Relaxed structures: CrFe4Ir

In CrFe4Ir, one Ir atom in 4 was replaced by Co, Rh or Pt. All runs used one cell of 24 atoms, in which the atoms and the lattice relaxed.

CrFe4Ir (F-43m), spin-polarized, relaxed in r2SCAN:
{"group": "F-43m", "cell": {"a": 6.77}, "sites": [["Cr", "4a", 0, 0, 0], ["Fe", "16e", 0.1256, 0.1256, 0.6256], ["Ir", "4c", 0.25, 0.25, 0.25]]}

CrFe4Ir (F-43m), spin-polarized, relaxed in HSE06:
{"group": "F-43m", "cell": {"a": 6.851}, "sites": [["Cr", "4a", 0, 0, 0], ["Fe", "16e", 0.1259, 0.1259, 0.6259], ["Ir", "4c", 0.25, 0.25, 0.25]]}

Co substituting for Ir in CrFe4Ir (F-43m), 1 in 4, spin-polarized, relaxed in r2SCAN:
{"group": "P-43m", "cell": {"a": 6.751}, "sites": [["Co", "1a", 0, 0, 0], ["Cr", "4e", 0.2502, 0.2502, 0.7498], ["Fe", "4e", 0.3754, 0.3754, 0.3754], ["Fe", "12i", 0.1237, 0.1237, 0.3741], ["Ir", "3c", 0, 0.5, 0.5]]}

Co substituting for Ir in CrFe4Ir (F-43m), 1 in 4, spin-polarized, relaxed in PBEsol (doubtful):
{"group": "P-43m", "cell": {"a": 6.484}, "sites": [["Co", "1a", 0, 0, 0], ["Cr", "4e", 0.2503, 0.2503, 0.7497], ["Fe", "4e", 0.3742, 0.3742, 0.3742], ["Fe", "12i", 0.1243, 0.1243, 0.3728], ["Ir", "3c", 0, 0.5, 0.5]]}

Co substituting for Ir in CrFe4Ir (F-43m), 1 in 4, spin-polarized, relaxed in HSE06:
{"group": "P-43m", "cell": {"a": 6.853}, "sites": [["Co", "1a", 0, 0, 0], ["Cr", "4e", 0.2518, 0.2518, 0.7482], ["Fe", "4e", 0.3742, 0.3742, 0.3742], ["Fe", "12i", 0.1225, 0.1225, 0.3736], ["Ir", "3c", 0, 0.5, 0.5]]}

Rh substituting for Ir in CrFe4Ir (F-43m), 1 in 4, spin-polarized, relaxed in r2SCAN:
{"group": "P-43m", "cell": {"a": 6.774}, "sites": [["Cr", "4e", 0.2511, 0.2511, 0.7489], ["Fe", "4e", 0.3756, 0.3756, 0.3756], ["Fe", "12i", 0.1245, 0.1245, 0.3758], ["Ir", "3c", 0, 0.5, 0.5], ["Rh", "1a", 0, 0, 0]]}

Rh substituting for Ir in CrFe4Ir (F-43m), 1 in 4, spin-polarized, relaxed in PBEsol (doubtful):
{"group": "P-43m", "cell": {"a": 6.502}, "sites": [["Cr", "4e", 0.2508, 0.2508, 0.7492], ["Fe", "4e", 0.3746, 0.3746, 0.3746], ["Fe", "12i", 0.1255, 0.1255, 0.3749], ["Ir", "3c", 0, 0.5, 0.5], ["Rh", "1a", 0, 0, 0]]}

Rh substituting for Ir in CrFe4Ir (F-43m), 1 in 4, spin-polarized, relaxed in HSE06:
{"group": "P-43m", "cell": {"a": 6.857}, "sites": [["Cr", "4e", 0.2511, 0.2511, 0.7489], ["Fe", "4e", 0.3759, 0.3759, 0.3759], ["Fe", "12i", 0.1244, 0.1244, 0.3763], ["Ir", "3c", 0, 0.5, 0.5], ["Rh", "1a", 0, 0, 0]]}

Pt substituting for Ir in CrFe4Ir (F-43m), 1 in 4, spin-polarized, relaxed in r2SCAN:
{"group": "P-43m", "cell": {"a": 6.79}, "sites": [["Cr", "4e", 0.2514, 0.2514, 0.7486], ["Fe", "4e", 0.3756, 0.3756, 0.3756], ["Fe", "12i", 0.125, 0.125, 0.377], ["Ir", "3c", 0, 0.5, 0.5], ["Pt", "1a", 0, 0, 0]]}

Pt substituting for Ir in CrFe4Ir (F-43m), 1 in 4, spin-polarized, relaxed in PBEsol (doubtful):
{"group": "P-43m", "cell": {"a": 6.516}, "sites": [["Cr", "4e", 0.2515, 0.2515, 0.7485], ["Fe", "4e", 0.3747, 0.3747, 0.3747], ["Fe", "12i", 0.1259, 0.1259, 0.3759], ["Ir", "3c", 0, 0.5, 0.5], ["Pt", "1a", 0, 0, 0]]}

Pt substituting for Ir in CrFe4Ir (F-43m), 1 in 4, spin-polarized, relaxed in HSE06:
{"group": "P-43m", "cell": {"a": 6.858}, "sites": [["Cr", "4e", 0.251, 0.251, 0.749], ["Fe", "4e", 0.3759, 0.3759, 0.3759], ["Fe", "12i", 0.1248, 0.1248, 0.3775], ["Ir", "3c", 0, 0.5, 0.5], ["Pt", "1a", 0, 0, 0]]}
